Relaxed structures from a DFT study of P on Se's site in As2Se3 (C2/m)

They can include metastable forms and reference structures, such as a clean host or a free molecule. Learned potentials proposed many of the starting structures, and made any amorphous part.

A periodic cell (As20PSe29, charge -1), relaxed in r2SCAN+rVV10:
50
Lattice="-0.8078 0 9.4708 6.8407 -9.333 0.0162 6.8407 9.333 0.0162" pbc="T T T"
Se 5.024 -5.587 0.329
Se 5.015 -1.876 0.318
Se 11.878 0.001 0.328
Se 5.014 1.879 0.317
Se 5.023 5.59 0.33
As 2.634 -1.761 1.202
As 2.632 1.764 1.203
As 9.541 0.001 1.31
As 9.55 -3.755 1.356
As 9.55 3.757 1.355
Se 7.069 -7.469 2.725
Se 7.068 -3.746 2.739
Se 7.069 0.001 2.715
Se 7.069 3.746 2.738
Se 7.07 7.469 2.728
Se 10.282 -1.86 3.217
Se 3.452 0 3.219
Se 10.282 1.86 3.217
Se 3.469 -3.768 3.273
Se 3.469 3.767 3.273
As 8.071 -5.609 4.091
As 8.046 -1.869 4.076
As 1.218 0 4.062
As 8.046 1.87 4.075
As 8.072 5.608 4.092
As 4.761 -5.562 5.376
As 4.816 -1.834 5.399
As 4.817 1.836 5.4
As 4.76 5.562 5.376
As 11.721 0 5.478
Se 9.401 -3.723 6.325
Se 2.578 -1.857 6.302
Se 9.459 0.001 6.307
Se 2.578 1.858 6.303
Se 9.402 3.724 6.326
Se 5.779 -3.727 6.743
Se 5.851 0 6.71
Se 5.779 3.728 6.743
Se 5.803 -7.442 6.785
Se 5.803 7.441 6.786
As 3.357 -3.701 8.191
As 10.204 -1.88 8.188
As 3.252 0 8.186
As 10.204 1.88 8.188
As 3.357 3.699 8.191
Se 7.853 -5.623 9.18
Se 7.867 -1.886 9.199
P 1.107 0 9.205
Se 7.867 1.883 9.199
Se 7.853 5.621 9.18

A periodic cell (As20PSe29, charge +1), relaxed in r2SCAN+rVV10:
50
Lattice="-0.8078 0 9.4708 6.8407 -9.333 0.0162 6.8407 9.333 0.0162" pbc="T T T"
P 1.781 -0.001 0.004
Se 5.052 -5.585 0.267
Se 5.052 5.586 0.267
Se 4.911 -1.82 0.382
Se 4.91 1.82 0.382
As 9.291 0.002 1.063
As 9.519 -3.683 1.308
As 9.516 3.684 1.306
As 2.537 -1.86 1.415
As 2.537 1.858 1.415
Se 7.347 -0.001 2.546
Se 7.024 -7.436 2.779
Se 7.12 -3.719 2.765
Se 7.12 3.72 2.766
Se 7.026 7.436 2.78
Se 3.341 0.001 3.229
Se 10.39 -1.9 3.257
Se 10.387 1.9 3.258
Se 3.449 -3.723 3.367
Se 3.449 3.722 3.369
As 8.197 -1.891 4.123
As 1.138 -0.001 4.142
As 8.194 1.888 4.123
As 8.023 -5.578 4.157
As 8.025 5.577 4.16
As 4.665 -5.44 5.172
As 4.665 5.442 5.175
As 11.601 -0.001 5.306
As 4.772 -1.826 5.466
As 4.77 1.828 5.467
Se 9.435 0 6.238
Se 2.488 -1.861 6.33
Se 2.487 1.861 6.333
Se 9.419 -3.649 6.383
Se 9.419 3.651 6.381
Se 5.7 -7.381 6.679
Se 5.731 -3.684 6.7
Se 5.73 3.685 6.701
Se 5.701 7.383 6.681
Se 5.645 0 6.953
As 10.435 -1.983 8.003
As 10.438 1.985 8.002
As 3.174 -0.001 8.104
As 3.348 -3.625 8.312
As 3.346 3.624 8.313
Se 7.809 -5.596 9.23
Se 7.723 -1.922 9.211
Se 7.719 1.921 9.212
Se 7.81 5.597 9.23
Se 12.471 0.002 9.336

A periodic cell (As20PSe29, charge +3), relaxed in r2SCAN+rVV10:
50
Lattice="-0.8078 0 9.4708 6.8407 -9.333 0.0162 6.8407 9.333 0.0162" pbc="T T T"
Se 4.964 -5.655 0.267
Se 4.962 5.656 0.268
Se 5.015 -1.873 0.39
Se 5.012 1.876 0.393
As 9.38 0.005 1.145
As 9.438 -3.739 1.421
As 2.684 -1.867 1.408
As 2.68 1.867 1.409
As 9.442 3.738 1.418
Se 6.992 -7.487 2.524
Se 7.342 0 2.52
Se 6.996 7.477 2.527
Se 7.035 -3.725 2.697
Se 7.034 3.725 2.697
Se 10.295 -1.94 3.144
Se 10.294 1.936 3.14
Se 3.281 0 3.245
Se 3.266 -3.734 3.389
Se 3.26 3.733 3.388
As 0.955 -0.003 3.947
As 7.804 -5.62 4.036
As 7.81 5.616 4.04
As 8.158 1.858 4.149
As 8.161 -1.855 4.153
As 4.849 -5.548 5.378
As 11.636 -0.001 5.392
As 4.851 5.554 5.385
As 4.91 -1.879 5.481
As 4.913 1.884 5.485
Se 9.339 0 6.057
Se 2.627 -1.853 6.338
Se 2.628 1.857 6.336
Se 9.453 -3.652 6.387
Se 9.453 3.652 6.386
Se 5.702 -7.47 6.81
Se 5.819 -3.753 6.814
Se 5.84 0 6.835
Se 5.817 3.756 6.821
Se 5.703 7.475 6.816
As 3.306 0.002 8.022
As 10.121 -2.027 8.147
As 10.133 2.026 8.14
As 3.342 -3.62 8.294
As 3.34 3.621 8.297
Se 7.842 -5.717 9.237
Se 7.691 -1.963 9.246
Se 7.694 1.962 9.246
Se 7.846 5.715 9.235
Se 12.725 -0.001 9.289
P 1.188 -0.002 9.433

A periodic cell (As20PSe29, charge +3, atomic moments summing to 1.3 μB), relaxed in r2SCAN+rVV10:
50
Lattice="-0.8078 0 9.4708 6.8407 -9.333 0.0162 6.8407 9.333 0.0162" pbc="T T T"
Se 4.992 -5.615 0.294
Se 4.979 -1.822 0.325
Se 4.979 1.826 0.325
Se 4.99 5.616 0.291
As 9.403 0.004 1.154
As 9.486 -3.733 1.408
As 2.657 -1.889 1.392
As 2.656 1.887 1.394
As 9.487 3.734 1.405
Se 7.365 -0.001 2.518
Se 7.006 -7.463 2.612
Se 7.007 7.459 2.613
Se 7.061 -3.714 2.717
Se 7.058 3.715 2.713
Se 10.328 -1.934 3.184
Se 10.321 1.935 3.18
Se 3.296 -0.003 3.31
Se 3.327 -3.762 3.358
Se 3.327 3.761 3.36
As 1.006 -0.002 4.016
As 7.874 -5.599 4.071
As 8.172 -1.871 4.143
As 8.165 1.872 4.138
As 7.875 5.596 4.072
As 4.814 -5.553 5.362
As 4.79 -1.889 5.422
As 11.646 0.001 5.401
As 4.787 1.892 5.422
As 4.811 5.559 5.363
Se 9.387 0.002 6.131
Se 2.546 -1.885 6.337
Se 2.544 1.885 6.336
Se 9.423 -3.647 6.411
Se 9.426 3.648 6.413
Se 5.734 -7.422 6.779
Se 5.775 -3.719 6.769
Se 5.689 0 6.838
Se 5.771 3.721 6.769
Se 5.734 7.428 6.78
As 3.298 0 8.043
As 10.18 -2.033 8.147
As 10.19 2.034 8.146
As 3.326 -3.634 8.252
As 3.325 3.634 8.254
Se 7.829 -5.7 9.24
Se 7.753 -1.937 9.224
Se 7.753 1.935 9.225
Se 7.83 5.699 9.234
Se 12.707 -0.001 9.269
P 1.147 -0.002 9.458

A periodic cell (As20PSe29, atomic moments summing to 0.7 μB), relaxed in r2SCAN+rVV10:
50
Lattice="-0.8078 0 9.4708 6.8407 -9.333 0.0162 6.8407 9.333 0.0162" pbc="T T T"
Se 5.018 -5.595 0.33
Se 5.023 -1.87 0.309
Se 11.861 0.005 0.318
Se 5.036 1.865 0.307
Se 5.031 5.591 0.318
As 2.664 -1.778 1.229
As 2.667 1.77 1.222
As 9.538 -0.001 1.314
As 9.537 3.754 1.348
As 9.554 -3.751 1.353
Se 7.084 -7.475 2.704
Se 7.062 -3.754 2.717
Se 7.071 -0.008 2.697
Se 7.048 3.747 2.716
Se 7.078 7.48 2.703
Se 3.431 -3.764 3.247
Se 10.281 -1.856 3.203
Se 10.265 1.862 3.195
Se 3.464 -0.012 3.252
Se 3.46 3.753 3.272
As 8.049 -5.608 4.082
As 8.043 -1.874 4.061
As 1.214 -0.002 4.057
As 8.029 1.866 4.058
As 8.033 5.604 4.08
As 4.835 -5.579 5.42
As 4.845 -1.841 5.413
As 4.843 1.822 5.413
As 4.795 5.557 5.385
As 11.72 0.001 5.468
Se 9.423 -3.738 6.32
Se 2.602 -1.853 6.311
Se 9.46 -0.003 6.3
Se 2.6 1.844 6.312
Se 9.436 3.732 6.31
Se 5.874 -0.013 6.721
Se 5.817 -7.458 6.814
Se 5.803 -3.733 6.793
Se 5.795 3.725 6.765
Se 5.8 7.458 6.789
As 3.363 -3.707 8.176
As 10.201 -1.885 8.186
As 3.251 -0.001 8.201
As 10.189 1.882 8.187
As 3.372 3.69 8.172
Se 7.87 -5.65 9.206
Se 7.868 -1.895 9.198
P 1.118 -0.002 9.236
Se 7.862 1.871 9.188
Se 7.858 5.649 9.195

A periodic cell (As20PSe29, charge +2, atomic moments summing to 0.7 μB), relaxed in r2SCAN+rVV10:
50
Lattice="-0.8078 0 9.4708 6.8407 -9.333 0.0162 6.8407 9.333 0.0162" pbc="T T T"
Se 4.981 -5.649 0.282
Se 4.979 5.65 0.283
Se 5.006 -1.862 0.38
Se 5.003 1.864 0.381
As 9.374 0.004 1.129
As 9.462 -3.729 1.423
As 2.658 -1.861 1.403
As 2.656 1.861 1.403
As 9.464 3.729 1.419
Se 7.334 -0.001 2.511
Se 7.002 -7.482 2.563
Se 7.004 7.477 2.564
Se 7.053 -3.737 2.719
Se 7.054 3.738 2.718
Se 10.317 1.917 3.148
Se 10.321 -1.92 3.15
Se 3.292 0.001 3.279
Se 3.318 -3.77 3.406
Se 3.314 3.769 3.405
As 0.983 -0.002 3.978
As 7.858 -5.618 4.066
As 8.184 -1.852 4.145
As 8.178 1.854 4.14
As 7.862 5.617 4.069
As 4.806 -5.525 5.326
As 4.807 5.529 5.331
As 11.642 -0.002 5.398
As 4.866 -1.866 5.464
As 4.867 1.869 5.466
Se 9.351 0.001 6.072
Se 9.443 -3.644 6.391
Se 2.592 -1.858 6.352
Se 2.593 1.859 6.352
Se 9.443 3.644 6.391
Se 5.684 -7.448 6.801
Se 5.798 -3.742 6.768
Se 5.809 0 6.825
Se 5.795 3.744 6.773
Se 5.687 7.451 6.805
As 3.275 0 8.046
As 10.161 -2.025 8.148
As 10.171 2.025 8.144
As 3.332 -3.611 8.303
As 3.331 3.612 8.305
Se 7.83 -5.708 9.23
Se 7.696 -1.953 9.237
Se 12.7 -0.001 9.232
Se 7.696 1.952 9.237
Se 7.832 5.709 9.227
P 1.166 -0.002 9.437

A periodic cell (As20PSe29, charge -1), relaxed in r2SCAN+rVV10:
50
Lattice="-0.8078 0 9.4708 6.8407 -9.333 0.0162 6.8407 9.333 0.0162" pbc="T T T"
Se 5.001 -5.563 0.279
Se 11.923 -0.001 0.317
Se 5 5.566 0.282
Se 4.986 -1.824 0.375
Se 4.985 1.827 0.376
As 9.485 -3.76 1.245
As 9.485 3.757 1.242
As 9.602 0.003 1.332
As 2.734 -1.725 1.528
As 2.731 1.722 1.529
Se 7.083 -3.711 2.711
Se 7.117 -0.001 2.694
Se 7.085 3.711 2.707
Se 7.058 -7.438 2.793
Se 7.056 7.438 2.791
P 3.37 0 3.135
Se 3.449 -3.723 3.216
Se 10.322 -1.872 3.211
Se 10.32 1.873 3.211
Se 3.446 3.72 3.213
As 8.041 -5.59 4.097
As 8.086 -1.86 4.066
As 1.26 -0.002 4.13
As 8.083 1.858 4.062
As 8.041 5.59 4.094
As 4.863 -5.555 5.409
As 4.78 -1.844 5.383
As 11.699 -0.003 5.412
As 4.783 1.843 5.387
As 4.866 5.552 5.411
Se 2.532 -1.849 6.233
Se 2.533 1.85 6.237
Se 9.473 -3.729 6.286
Se 9.468 -0.001 6.293
Se 9.472 3.729 6.288
Se 5.83 -3.675 6.728
Se 5.783 0 6.743
Se 5.834 3.674 6.735
Se 5.829 -7.455 6.758
Se 5.831 7.452 6.759
As 3.263 -3.712 8.208
As 10.222 -1.874 8.16
As 3.274 -0.001 8.25
As 10.226 1.867 8.159
As 3.262 3.706 8.213
Se 7.815 -5.528 9.131
Se 7.815 5.523 9.129
Se 7.893 -1.845 9.165
Se 0.984 -0.004 9.226
Se 7.891 1.844 9.163

A periodic cell (As20PSe29, charge +1), relaxed in r2SCAN+rVV10:
50
Lattice="-0.8078 0 9.4708 6.8407 -9.333 0.0162 6.8407 9.333 0.0162" pbc="T T T"
Se 4.905 -5.547 0.323
Se 11.805 0.111 0.262
Se 5.122 1.786 0.259
Se 5.13 5.717 0.285
Se 5.029 -1.881 0.499
As 2.703 1.912 1.16
As 9.636 -3.733 1.304
As 9.479 0.016 1.311
As 2.664 -1.885 1.393
As 9.383 3.703 1.403
Se 7.087 -7.433 2.638
Se 7.155 -3.751 2.663
Se 7.078 0.014 2.786
Se 7.019 3.724 2.803
Se 7.012 7.53 2.767
Se 3.368 -3.795 3.07
Se 10.254 1.934 3.137
Se 10.323 -1.822 3.223
Se 3.47 3.642 3.298
P 3.198 -0.312 3.876
As 8.046 -5.582 4.054
As 8.094 -1.881 4.062
As 8.012 5.615 4.125
As 0.851 0.107 4.163
As 8.075 1.865 4.173
As 4.466 1.488 5.033
As 5.31 -2.038 5.382
As 4.914 5.612 5.402
As 4.841 -5.577 5.492
As 11.655 0.042 5.456
Se 2.852 -1.694 5.681
Se 9.408 3.865 6.234
Se 9.505 -3.763 6.32
Se 9.381 0.027 6.25
Se 2.562 1.866 6.442
Se 5.862 -0.04 6.574
Se 5.812 3.836 6.752
Se 5.788 7.549 6.789
Se 5.724 -7.437 6.855
Se 5.898 -3.818 6.933
As 3.599 3.739 7.987
As 10.018 1.836 8.129
As 10.246 -1.893 8.199
As 3.412 0.043 8.229
As 3.344 -3.679 8.411
Se 1.056 0.054 9.103
Se 7.903 -5.636 9.229
Se 7.723 1.775 9.157
Se 7.809 5.773 9.249
Se 7.878 -1.977 9.256

A periodic cell (As20PSe29, charge -1), relaxed in r2SCAN+rVV10:
50
Lattice="-0.8078 0 9.4708 6.8407 -9.333 0.0162 6.8407 9.333 0.0162" pbc="T T T"
Se 5.01 -5.574 0.311
Se 5.037 -1.838 0.274
Se 11.836 -0.001 0.345
Se 5.036 1.837 0.274
Se 5.008 5.573 0.313
As 2.646 -1.775 1.228
As 2.644 1.774 1.227
As 9.501 0.001 1.293
As 9.535 -3.787 1.352
As 9.536 3.786 1.353
Se 7.065 -3.753 2.741
Se 7.035 0 2.697
Se 7.068 3.751 2.743
Se 7.063 -7.462 2.75
Se 7.065 7.458 2.753
Se 3.464 -3.739 3.192
Se 10.252 -1.868 3.215
Se 3.43 -0.001 3.16
Se 10.254 1.863 3.217
Se 3.462 3.734 3.192
As 8.096 -5.624 4.105
As 8.009 -1.872 4.061
As 1.209 -0.002 4.065
As 8.011 1.869 4.063
As 8.1 5.621 4.109
As 4.839 -5.569 5.412
As 11.629 -0.001 5.419
As 4.84 5.565 5.413
As 4.938 -1.764 5.51
As 4.939 1.761 5.51
Se 2.629 -1.873 6.226
Se 2.629 1.871 6.227
Se 9.444 -3.735 6.303
Se 9.407 -0.002 6.321
Se 9.444 3.732 6.304
Se 5.793 -7.467 6.753
Se 5.819 -3.729 6.812
Se 5.82 3.725 6.813
Se 5.792 7.463 6.753
P 5.695 -0.003 6.956
As 3.327 -3.704 8.143
As 3.579 -0.001 8.093
As 3.325 3.7 8.141
As 10.164 -1.878 8.2
As 10.164 1.872 8.201
Se 7.844 -5.621 9.15
Se 7.839 -1.88 9.18
Se 0.921 -0.003 9.206
Se 7.839 1.876 9.18
Se 7.845 5.615 9.152

A periodic cell (As20PSe29, charge +1), relaxed in r2SCAN+rVV10:
50
Lattice="-0.8078 0 9.4708 6.8407 -9.333 0.0162 6.8407 9.333 0.0162" pbc="T T T"
Se 4.973 -5.64 0.341
Se 4.972 5.64 0.342
Se 5.066 -1.915 0.413
Se 11.569 0 0.414
Se 5.066 1.915 0.412
As 9.278 -0.001 1.188
As 9.475 -3.753 1.335
As 2.729 -1.902 1.304
As 2.728 1.902 1.303
As 9.477 3.753 1.334
Se 7.03 -7.492 2.622
Se 7.028 7.492 2.622
Se 7.057 -3.766 2.833
Se 7.059 3.765 2.834
Se 3.391 -3.76 3.119
Se 3.391 3.759 3.118
Se 10.245 -1.864 3.159
Se 3.38 -0.002 3.243
Se 10.25 1.862 3.159
Se 6.774 0.001 3.612
As 7.98 -5.679 4.039
As 1.115 -0.001 4.014
As 7.981 5.679 4.039
As 8.24 -2.102 4.372
As 8.244 2.1 4.37
As 4.806 -1.961 5.269
As 4.809 1.957 5.268
As 11.707 0 5.431
As 4.924 -5.605 5.457
As 4.923 5.601 5.457
P 6.108 -0.001 5.862
Se 9.452 0 6.221
Se 9.479 -3.814 6.294
Se 9.48 3.812 6.294
Se 2.687 -1.818 6.353
Se 2.689 1.816 6.352
Se 5.803 -7.474 6.833
Se 5.853 -3.749 6.79
Se 5.854 3.747 6.79
Se 5.801 7.47 6.832
As 3.407 -3.683 8.227
As 10.1 -1.924 8.178
As 3.481 -0.001 8.183
As 10.1 1.919 8.178
As 3.407 3.679 8.226
Se 1.234 -0.002 9.027
Se 7.88 -5.643 9.147
Se 7.76 -1.9 9.074
Se 7.76 1.897 9.073
Se 7.881 5.639 9.148

A periodic cell (As20PSe29, atomic moments summing to 0.6 μB), relaxed in r2SCAN+rVV10:
50
Lattice="-0.8078 0 9.4708 6.8407 -9.333 0.0162 6.8407 9.333 0.0162" pbc="T T T"
Se 5.007 -5.6 0.304
Se 5.028 -1.855 0.299
Se 11.832 0 0.303
Se 5.025 1.851 0.299
Se 5.007 5.598 0.306
As 9.516 -3.761 1.328
As 2.656 -1.825 1.266
As 9.503 -0.001 1.302
As 2.657 1.82 1.266
As 9.517 3.757 1.329
Se 7.08 -7.481 2.691
Se 7.048 -3.744 2.704
Se 7.043 -0.002 2.693
Se 7.049 3.742 2.704
Se 7.081 7.479 2.69
Se 3.423 -3.715 3.155
Se 10.26 -1.885 3.214
Se 3.428 0 3.172
Se 10.261 1.88 3.216
Se 3.424 3.714 3.153
As 8.043 -5.615 4.056
As 8.015 -1.872 4.052
As 1.208 -0.001 4.057
As 8.015 1.868 4.051
As 8.043 5.611 4.058
As 4.865 -5.554 5.445
As 11.629 -0.001 5.416
As 4.868 5.551 5.448
As 4.96 -1.764 5.55
As 4.957 1.762 5.551
Se 9.453 -3.77 6.287
Se 2.661 -1.831 6.286
Se 9.405 -0.003 6.292
Se 2.659 1.828 6.289
Se 9.452 3.768 6.287
Se 5.794 -7.464 6.759
Se 5.795 7.461 6.759
Se 5.849 -3.724 6.864
Se 5.849 3.718 6.866
P 5.668 -0.002 6.99
As 3.495 -0.003 8.145
As 3.353 -3.725 8.164
As 10.156 -1.874 8.174
As 10.156 1.87 8.172
As 3.351 3.725 8.164
Se 7.846 -5.614 9.168
Se 7.831 -1.864 9.173
Se 0.983 -0.002 9.151
Se 7.832 1.862 9.173
Se 7.846 5.608 9.169

A periodic cell (As20PSe29, charge +1), relaxed in r2SCAN+rVV10:
50
Lattice="-0.8078 0 9.4708 6.8407 -9.333 0.0162 6.8407 9.333 0.0162" pbc="T T T"
Se 5.092 -5.604 0.191
Se 11.913 -0.017 0.245
Se 5.132 -1.969 0.308
Se 5.038 5.646 0.312
Se 4.844 1.864 0.448
As 9.516 -3.81 1.104
As 2.481 1.703 1.083
As 2.825 -1.882 1.243
As 9.549 3.73 1.426
As 9.562 -0.08 1.46
Se 6.642 -7.437 2.614
Se 7.015 -3.776 2.698
Se 7.144 7.584 2.739
Se 7.188 -0.04 2.789
Se 7.214 3.789 2.79
Se 10.324 -1.969 3.213
P 3.108 0.749 3.222
Se 3.538 -3.629 3.251
Se 10.337 1.852 3.353
Se 3.141 3.087 3.399
As 7.578 -5.706 4.022
As 0.909 0.218 4.037
As 8.131 -1.963 4.136
As 8.085 1.869 4.196
As 8.166 5.726 4.163
As 4.697 -5.629 5.351
As 4.917 -1.81 5.39
As 11.562 0.005 5.382
As 5.073 5.561 5.454
As 5.082 1.865 5.573
Se 9.648 -3.865 6.138
Se 2.676 -1.695 6.175
Se 9.353 -0.059 6.305
Se 9.336 3.782 6.291
Se 2.755 1.838 6.423
Se 5.683 -7.475 6.74
Se 5.754 -3.706 6.748
Se 5.803 7.495 6.823
Se 5.936 -0.024 6.893
Se 5.991 3.728 6.918
As 3.401 0.007 8.111
As 3.341 3.712 8.124
As 3.466 -3.743 8.152
As 10.286 -1.876 8.15
As 10.152 1.852 8.219
Se 7.838 -5.385 8.792
Se 1.038 -0.164 8.949
Se 7.873 -1.888 9.293
Se 7.84 1.896 9.372
Se 7.888 5.651 9.369

A periodic cell (As20PSe29, charge -1), relaxed in r2SCAN+rVV10:
50
Lattice="-0.8078 0 9.4708 6.8407 -9.333 0.0162 6.8407 9.333 0.0162" pbc="T T T"
Se 5.126 -1.884 0.241
Se 5.118 1.851 0.247
Se 4.978 -5.65 0.383
Se 4.976 5.611 0.383
Se 11.788 -0.019 0.457
As 9.472 -3.773 1.283
As 2.775 -1.919 1.254
As 2.772 1.884 1.252
As 9.478 3.747 1.281
As 9.499 -0.011 1.435
Se 7.153 -7.553 2.812
Se 7.003 -3.781 2.762
Se 6.958 -0.016 2.809
Se 7.005 3.744 2.767
Se 7.162 7.51 2.809
Se 10.178 -1.864 3.237
Se 10.184 1.825 3.24
Se 3.44 -3.807 3.277
Se 3.434 3.771 3.282
P 3.45 -0.013 3.524
As 8.014 -5.621 4.114
As 7.965 -1.908 4.126
As 7.97 1.872 4.129
As 8.021 5.582 4.115
As 1.214 -0.017 4.299
As 4.46 -1.654 4.983
As 4.456 1.636 4.988
As 4.925 -5.656 5.537
As 11.658 -0.023 5.532
As 4.911 5.614 5.532
Se 9.469 -3.72 6.348
Se 2.487 -1.922 6.339
Se 2.476 1.885 6.337
Se 9.48 3.682 6.344
Se 9.382 -0.021 6.367
Se 5.641 -0.011 6.515
Se 5.789 -7.571 6.906
Se 5.783 -3.884 6.905
Se 5.771 3.84 6.896
Se 5.785 7.523 6.905
As 3.547 -3.761 8.105
As 3.432 -0.02 8.077
As 3.532 3.728 8.11
As 10.14 -1.881 8.243
As 10.142 1.843 8.243
Se 7.803 -1.923 9.2
Se 1.077 -0.021 9.218
Se 7.806 1.887 9.199
Se 7.834 -5.716 9.276
Se 7.839 5.676 9.278

A periodic cell (As20PSe29, charge -1), relaxed in r2SCAN+rVV10:
50
Lattice="-0.8078 0 9.4708 6.8407 -9.333 0.0162 6.8407 9.333 0.0162" pbc="T T T"
Se 5.016 -5.589 0.315
Se 5.081 -1.848 0.339
Se 5.08 1.848 0.322
Se 5.015 5.584 0.325
Se 11.84 -0.014 0.375
As 9.495 3.778 1.23
As 9.511 -3.743 1.287
As 9.541 0.019 1.37
As 2.841 -1.776 1.526
As 2.801 1.808 1.451
Se 7.067 -3.752 2.722
Se 7.055 3.742 2.727
Se 7.168 -7.498 2.754
Se 7.039 -0.004 2.758
Se 7.148 7.459 2.769
Se 10.255 -1.854 3.227
Se 10.262 1.842 3.22
Se 3.449 -3.785 3.253
P 3.452 -0.035 3.294
Se 3.448 3.77 3.256
As 8.034 -5.598 4.109
As 8.029 -1.878 4.1
As 8.04 1.873 4.088
As 8.027 5.579 4.111
As 1.31 -0.017 4.183
As 4.528 -1.682 5.119
As 4.657 1.862 5.287
As 4.916 -5.579 5.487
As 11.714 -0.001 5.48
As 4.819 5.597 5.45
Se 9.414 -3.731 6.336
Se 2.468 -1.862 6.317
Se 9.456 -0.006 6.328
Se 2.495 1.87 6.319
Se 9.475 3.706 6.324
Se 5.702 0.009 6.553
Se 5.782 -3.704 6.7
Se 5.76 3.716 6.72
Se 5.807 7.462 6.827
Se 5.835 -7.514 6.864
As 3.391 -3.704 8.156
As 10.168 -1.875 8.207
As 3.362 -0.003 8.222
As 10.186 1.881 8.189
As 3.354 3.712 8.198
Se 7.839 -1.886 9.169
Se 7.853 1.861 9.153
Se 7.89 5.61 9.204
Se 7.88 -5.657 9.263
Se 1.07 -0.004 9.306

A periodic cell (As40PSe59, charge -1), relaxed in r2SCAN+rVV10:
100
Lattice="-13.6814 0 -0.0324 -6.0329 9.333 -9.487 -6.0329 -9.333 -9.487" pbc="T T T"
Se -13.873 0.002 -18.615
As -16.171 -0.001 -17.672
Se -11.74 -1.842 -16.195
Se -18.702 -0.001 -16.222
Se -11.74 1.844 -16.196
Se -15.444 -1.858 -15.808
Se -15.445 1.859 -15.804
P -22.257 0.002 -15.59
As -10.806 -3.751 -14.873
As -17.677 -1.885 -14.874
As -17.679 1.884 -14.873
As -10.811 3.752 -14.871
As -10.794 0 -14.686
As -21.229 -1.666 -14.103
As -21.229 1.673 -14.102
As -14.119 -3.735 -13.673
As -14.156 0.001 -13.697
As -14.121 3.739 -13.673
Se -9.401 -5.643 -12.701
Se -16.347 -3.755 -12.697
Se -9.557 -1.904 -12.738
Se -16.378 0 -12.698
Se -9.557 1.909 -12.738
Se -16.349 3.756 -12.7
Se -9.402 5.647 -12.698
Se -20.075 0.002 -12.565
Se -13.102 -5.587 -12.299
Se -13.131 -1.857 -12.307
Se -13.134 1.858 -12.307
Se -13.104 5.59 -12.298
Se -19.915 -3.855 -12.216
Se -19.914 3.86 -12.216
As -8.627 0.003 -10.975
As -15.484 -5.614 -10.858
As -8.489 -3.748 -10.925
As -15.552 -1.868 -10.878
As -15.554 1.872 -10.877
As -8.489 3.753 -10.925
As -15.482 5.619 -10.859
As -8.69 -7.464 -10.824
As -8.691 7.47 -10.824
Se -11.008 -7.447 -9.864
Se -17.896 -1.9 -9.892
Se -11.014 0.002 -9.881
Se -17.898 1.901 -9.891
Se -11.009 7.45 -9.865
Se -17.844 -5.691 -9.812
Se -11.024 -3.702 -9.824
Se -11.026 3.706 -9.826
Se -17.846 5.694 -9.811
Se -7.76 -1.843 -9.317
Se -7.763 1.846 -9.315
Se -14.599 -7.452 -9.215
Se -7.815 -5.584 -9.193
Se -14.677 -3.707 -9.22
Se -14.694 0.003 -9.227
Se -14.677 3.712 -9.223
Se -7.817 5.587 -9.193
Se -14.6 7.453 -9.217
As -10.164 -5.537 -8.264
As -17.013 -3.692 -8.268
As -10.127 -1.874 -8.329
As -10.128 1.877 -8.326
As -17.014 3.696 -8.268
As -10.165 5.538 -8.264
As -16.938 -7.434 -8.219
As -17.004 0.002 -8.231
As -16.94 7.436 -8.217
Se -12.633 -5.585 -6.777
Se -5.798 -3.719 -6.772
Se -12.575 -1.838 -6.822
Se -5.814 0.002 -6.767
Se -12.576 1.845 -6.82
Se -5.798 3.724 -6.774
Se -12.634 5.587 -6.778
Se -16.245 -1.846 -6.422
Se -16.243 1.847 -6.423
Se -9.371 3.739 -6.351
Se -16.217 -5.547 -6.337
Se -9.372 -3.736 -6.349
Se -9.317 0.003 -6.276
Se -16.213 5.55 -6.342
As -11.616 -3.711 -5.446
As -4.785 -1.861 -5.415
As -11.566 0.001 -5.428
As -4.784 1.862 -5.418
As -11.615 3.712 -5.446
As -8.084 -1.84 -4.224
As -8.082 1.847 -4.223
As -14.76 -3.703 -4.105
As -14.819 0.001 -4.135
As -14.759 3.707 -4.105
Se -10.277 -1.855 -3.202
Se -3.409 0.002 -3.201
Se -10.276 1.861 -3.201
Se -7.038 0.001 -2.857
Se -13.833 -1.795 -2.756
Se -13.833 1.797 -2.756
As -9.45 0.002 -1.344
Se -11.773 0.001 -0.314
